Relaxed structures: Ag6GaAl

In Ag6GaAl, one Ag atom in 24 (next to 8 Ag and 4 Ga) was replaced by Li, Mg or Cd. All runs used one cell of 32 atoms, in which the atoms and the lattice relaxed.

Ag6GaAl (P4/mmm), relaxed in r2SCAN+D3(BJ):
{"group": "P4/mmm", "cell": {"a": 4.03, "c": 8.075}, "sites": [["Ag", "1a", 0, 0, 0], ["Ag", "1b", 0, 0, 0.5], ["Ag", "4i", 0, 0.5, 0.252], ["Al", "1d", 0.5, 0.5, 0.5], ["Ga", "1c", 0.5, 0.5, 0]]}

Ag6GaAl (P4/mmm), relaxed in HSE06:
{"group": "P4/mmm", "cell": {"a": 4.074, "c": 8.256}, "sites": [["Ag", "1a", 0, 0, 0], ["Ag", "1b", 0, 0, 0.5], ["Ag", "4i", 0, 0.5, 0.2524], ["Al", "1d", 0.5, 0.5, 0.5], ["Ga", "1c", 0.5, 0.5, 0]]}

Li substituting for Ag (next to 8 Ag and 4 Ga) in Ag6GaAl (P4/mmm), 1 in 24, relaxed in r2SCAN:
{"group": "I4/mmm", "cell": {"a": 8.126, "c": 16.153}, "sites": [["Ag", "2b", 0, 0, 0.5], ["Ag", "4c", 0, 0.5, 0], ["Ag", "4d", 0, 0.5, 0.25], ["Ag", "4e", 0, 0, 0.2472], ["Ag", "16n", 0, 0.2482, 0.1226], ["Ag", "16n", 0, 0.2497, 0.3725], ["Al", "8f", 0.25, 0.25, 0.25], ["Ga", "8h", 0.2473, 0.2473, 0.5], ["Li", "2a", 0, 0, 0]]}

Li substituting for Ag (next to 8 Ag and 4 Ga) in Ag6GaAl (P4/mmm), 1 in 24, relaxed in PBEsol:
{"group": "I4/mmm", "cell": {"a": 8.053, "c": 15.976}, "sites": [["Ag", "2b", 0, 0, 0.5], ["Ag", "4c", 0, 0.5, 0], ["Ag", "4d", 0, 0.5, 0.25], ["Ag", "4e", 0, 0, 0.247], ["Ag", "16n", 0, 0.2483, 0.1222], ["Ag", "16n", 0, 0.2497, 0.3727], ["Al", "8f", 0.25, 0.25, 0.25], ["Ga", "8h", 0.247, 0.247, 0.5], ["Li", "2a", 0, 0, 0]]}

Li substituting for Ag (next to 8 Ag and 4 Ga) in Ag6GaAl (P4/mmm), 1 in 24, relaxed in r2SCAN+D3(BJ):
{"group": "I4/mmm", "cell": {"a": 8.067, "c": 16.005}, "sites": [["Ag", "2b", 0, 0, 0.5], ["Ag", "4c", 0, 0.5, 0], ["Ag", "4d", 0, 0.5, 0.25], ["Ag", "4e", 0, 0, 0.2474], ["Ag", "16n", 0, 0.2478, 0.1223], ["Ag", "16n", 0, 0.2498, 0.3728], ["Al", "8f", 0.25, 0.25, 0.25], ["Ga", "8h", 0.2477, 0.2477, 0.5], ["Li", "2a", 0, 0, 0]]}

Li substituting for Ag (next to 8 Ag and 4 Ga) in Ag6GaAl (P4/mmm), 1 in 24, relaxed in HSE06:
{"group": "I4/mmm", "cell": {"a": 8.166, "c": 16.33}, "sites": [["Ag", "2b", 0, 0, 0.5], ["Ag", "4c", 0, 0.5, 0], ["Ag", "4d", 0, 0.5, 0.25], ["Ag", "4e", 0, 0, 0.2465], ["Ag", "16n", 0, 0.2483, 0.1222], ["Ag", "16n", 0, 0.2495, 0.3722], ["Al", "8f", 0.25, 0.25, 0.25], ["Ga", "8h", 0.2459, 0.2459, 0.5], ["Li", "2a", 0, 0, 0]]}

Mg substituting for Ag (next to 8 Ag and 4 Ga) in Ag6GaAl (P4/mmm), 1 in 24, relaxed in r2SCAN:
{"group": "I4/mmm", "cell": {"a": 8.167, "c": 16.13}, "sites": [["Ag", "2b", 0, 0, 0.5], ["Ag", "4c", 0, 0.5, 0], ["Ag", "4d", 0, 0.5, 0.25], ["Ag", "4e", 0, 0, 0.2479], ["Ag", "16n", 0, 0.2497, 0.3725], ["Ag", "16n", 0, 0.2499, 0.1244], ["Al", "8f", 0.25, 0.25, 0.25], ["Ga", "8h", 0.2442, 0.2442, 0.5], ["Mg", "2a", 0, 0, 0]]}

Mg substituting for Ag (next to 8 Ag and 4 Ga) in Ag6GaAl (P4/mmm), 1 in 24, relaxed in PBEsol:
{"group": "I4/mmm", "cell": {"a": 8.095, "c": 15.963}, "sites": [["Ag", "2b", 0, 0, 0.5], ["Ag", "4c", 0, 0.5, 0], ["Ag", "4d", 0, 0.5, 0.25], ["Ag", "4e", 0, 0, 0.2475], ["Ag", "16n", 0, 0.2496, 0.3725], ["Ag", "16n", 0, 0.2502, 0.1239], ["Al", "8f", 0.25, 0.25, 0.25], ["Ga", "8h", 0.2431, 0.2431, 0.5], ["Mg", "2a", 0, 0, 0]]}

Mg substituting for Ag (next to 8 Ag and 4 Ga) in Ag6GaAl (P4/mmm), 1 in 24, relaxed in r2SCAN+D3(BJ):
{"group": "I4/mmm", "cell": {"a": 8.104, "c": 16.002}, "sites": [["Ag", "2b", 0, 0, 0.5], ["Ag", "4c", 0, 0.5, 0], ["Ag", "4d", 0, 0.5, 0.25], ["Ag", "4e", 0, 0, 0.2481], ["Ag", "16n", 0, 0.2496, 0.1241], ["Ag", "16n", 0, 0.2498, 0.3727], ["Al", "8f", 0.25, 0.25, 0.25], ["Ga", "8h", 0.2444, 0.2444, 0.5], ["Mg", "2a", 0, 0, 0]]}

Mg substituting for Ag (next to 8 Ag and 4 Ga) in Ag6GaAl (P4/mmm), 1 in 24, relaxed in HSE06:
{"group": "I4/mmm", "cell": {"a": 8.235, "c": 16.182}, "sites": [["Ag", "2b", 0, 0, 0.5], ["Ag", "4c", 0, 0.5, 0], ["Ag", "4d", 0, 0.5, 0.25], ["Ag", "4e", 0, 0, 0.2474], ["Ag", "16n", 0, 0.2495, 0.3723], ["Ag", "16n", 0, 0.25, 0.124], ["Al", "8f", 0.25, 0.25, 0.25], ["Ga", "8h", 0.2432, 0.2432, 0.5], ["Mg", "2a", 0, 0, 0]]}

Cd substituting for Ag (next to 8 Ag and 4 Ga) in Ag6GaAl (P4/mmm), 1 in 24, relaxed in r2SCAN:
{"group": "I4/mmm", "cell": {"a": 8.162, "c": 16.231}, "sites": [["Ag", "2b", 0, 0, 0.5], ["Ag", "4c", 0, 0.5, 0], ["Ag", "4d", 0, 0.5, 0.25], ["Ag", "4e", 0, 0, 0.2492], ["Ag", "16n", 0, 0.2499, 0.373], ["Ag", "16n", 0, 0.2511, 0.1261], ["Al", "8f", 0.25, 0.25, 0.25], ["Cd", "2a", 0, 0, 0], ["Ga", "8h", 0.2435, 0.2435, 0.5]]}

Cd substituting for Ag (next to 8 Ag and 4 Ga) in Ag6GaAl (P4/mmm), 1 in 24, relaxed in PBEsol:
{"group": "I4/mmm", "cell": {"a": 8.087, "c": 16.059}, "sites": [["Ag", "2b", 0, 0, 0.5], ["Ag", "4c", 0, 0.5, 0], ["Ag", "4d", 0, 0.5, 0.25], ["Ag", "4e", 0, 0, 0.249], ["Ag", "16n", 0, 0.2498, 0.3732], ["Ag", "16n", 0, 0.2511, 0.1257], ["Al", "8f", 0.25, 0.25, 0.25], ["Cd", "2a", 0, 0, 0], ["Ga", "8h", 0.2432, 0.2432, 0.5]]}

Cd substituting for Ag (next to 8 Ag and 4 Ga) in Ag6GaAl (P4/mmm), 1 in 24, relaxed in r2SCAN+D3(BJ):
{"group": "I4/mmm", "cell": {"a": 8.099, "c": 16.105}, "sites": [["Ag", "2b", 0, 0, 0.5], ["Ag", "4c", 0, 0.5, 0], ["Ag", "4d", 0, 0.5, 0.25], ["Ag", "4e", 0, 0, 0.2492], ["Ag", "16n", 0, 0.2498, 0.3731], ["Ag", "16n", 0, 0.251, 0.1258], ["Al", "8f", 0.25, 0.25, 0.25], ["Cd", "2a", 0, 0, 0], ["Ga", "8h", 0.2437, 0.2437, 0.5]]}

Cd substituting for Ag (next to 8 Ag and 4 Ga) in Ag6GaAl (P4/mmm), 1 in 24, relaxed in HSE06:
{"group": "I4/mmm", "cell": {"a": 8.214, "c": 16.343}, "sites": [["Ag", "2b", 0, 0, 0.5], ["Ag", "4c", 0, 0.5, 0], ["Ag", "4d", 0, 0.5, 0.25], ["Ag", "4e", 0, 0, 0.2491], ["Ag", "16n", 0, 0.2498, 0.373], ["Ag", "16n", 0, 0.2511, 0.126], ["Al", "8f", 0.25, 0.25, 0.25], ["Cd", "2a", 0, 0, 0], ["Ga", "8h", 0.2432, 0.2432, 0.5]]}
